Er4CoAs (P4/mcc)

The starting structure is that of Zr4CoP (P4/mcc), with Zr replaced by Er, and P replaced by As.

Method
VASP relaxed the atoms and the lattice in PBE, with PBE PAW potentials (Co, As, Er_3), a 520 eV cutoff, Gaussian smearing of 0.1 eV and 4×4×5 k-points along the computed cell's own vectors. The spins are collinear and spin–orbit coupling is left out, so no moment has an orbital part. An atom's moment is the part within a sphere round it, so the atoms' moments needn't add up to the cell's.

Computing times, on virtual CPUs of a shared server
Method | k-points | Work | Runs | Total CPU time
PBE (VASP) | 4×4×5 | 1 cell of 12 atoms, relaxed | 7 | 17 h
A total includes any relaxation, mostly from another method's geometry, and further runs for band edges, spin states, other properties or references, whose cells and meshes can differ.

The 4f electrons of Er are frozen in the core, as in Er³⁺, so no computed moment includes theirs. By Hund's rules the free ion has 9 μB, from spin and orbit together, and a crystal's field can lower that. The PBE formation energy is against the pure elements, each relaxed by the same method, and has no fitted corrections. In a test on known compounds, such values lay typically 0.05 eV per atom from measured enthalpies, and over 0.18 in one case of ten. It doesn't show whether the crystal is stable against other compounds.

Structure
The crystal is tetragonal (P4/mcc). Its 12-atom cell in extended XYZ format, in Å:
12
Lattice="6.8526 0 0 0 6.8526 0 0 0 6.0848" pbc="T T T"
Co 0 0 1.521
Co 0 0 4.564
As 3.426 3.426 1.521
As 3.426 3.426 4.564
Er 1.119 4.717 3.042
Er 5.734 2.136 3.042
Er 4.717 5.734 3.042
Er 2.136 1.119 3.042
Er 1.119 2.136 0
Er 5.734 4.717 0
Er 4.717 1.119 0
Er 2.136 5.734 0

Spin moments in μB, without the 4f electrons of Er, in the same order of atoms:
PBE: 0.00 0.00 0.00 0.00 0.00 0.00 0.00 0.00 0.00 0.00 0.00 0.00

Results
Property | Method and value
Net spin moment of the 12-atom cell, without the 4f electrons of Er | PBE gives 0.00 μB
Formation energy | PBE gives −0.509 eV/atom
Volume | PBE gives 23.81 Å³ per atom

In PBE the state given has no atom with a moment of 0.1 μB or more, and no gap or one of under 0.1 eV. Its spins started with sizes of 2.5 μB on Co. The crystal was first relaxed from a start with parallel spins, and two other patterns of signs were then tried at that geometry. Both ended with much the same moments as the first. An order that wasn't tried may lie lower. The relaxation kept the symmetry of the atoms and their starting spins. Any distortions of under 0.02 Å were then averaged out.